Orthorhombic Si7C3Ge4 from first principles

The starting structure is that of SiGe (F-43m), with 3/7 of the Ge replaced by C in one ordered arrangement.

The geometry is from PBEsol (VASP, 520 eV cutoff) under symmetry constraints. Values from the machine-learned potential PET-OMAD-S follow a separate relaxation.

Computing times, on virtual CPUs of a shared server
Method | k-points | One run
PBEsol (VASP) | 9×9×9 | 2.9 min on 8 CPUs
r2SCAN (VASP) | 9×9×9 | 5.5 min on 8 CPUs
PET-OMAD-S | n/a | under 1 s on 1 CPU
One run is the wall time to compute the 14-atom cell from scratch, at fixed geometry with those k-points, plus any analysis of its bands, orbitals and charges, which differs between methods.

The density of states is a broadened average over interpolated bands, and can be 20% or more from the value at the Fermi level itself. The formation energy's elemental references include diamond-cubic C.

Orthorhombic, Imm2 (No. 44), with a = 3.523 Å, b = 3.531 Å, c = 35.508 Å
C 2b (0, 1/2, 0.0414), 2b (1/2, 0, 0.0934), 2b (1/2, 0, 0.4015)
Si 2a (0, 0, 0.0135), 2a (0, 0, 0.5671), 2a (0, 0, 0.1208), 2a (0, 0, 0.7053), 2a (0, 0, 0.2896), 2a (0, 0, 0.8744), 2a (0, 0, 0.4294)
Ge 2b (0, 1/2, 0.1636), 2b (1/2, 0, 0.2474), 2b (0, 1/2, 0.3313), 2b (0, 1/2, 0.4714)

Method | Formation energy (eV/atom) | Bulk modulus (GPa) | Density of states within 0.4 eV of E_F (states/eV per atom)
PBEsol | 0.258 | n/a | 0.12
PET-OMAD-S | 0.226 | 118 | n/a

At 0 K, PET-OMAD-S finds no imaginary vibration in a supercell of 56 atoms. In PBEsol it is unstable against its elements.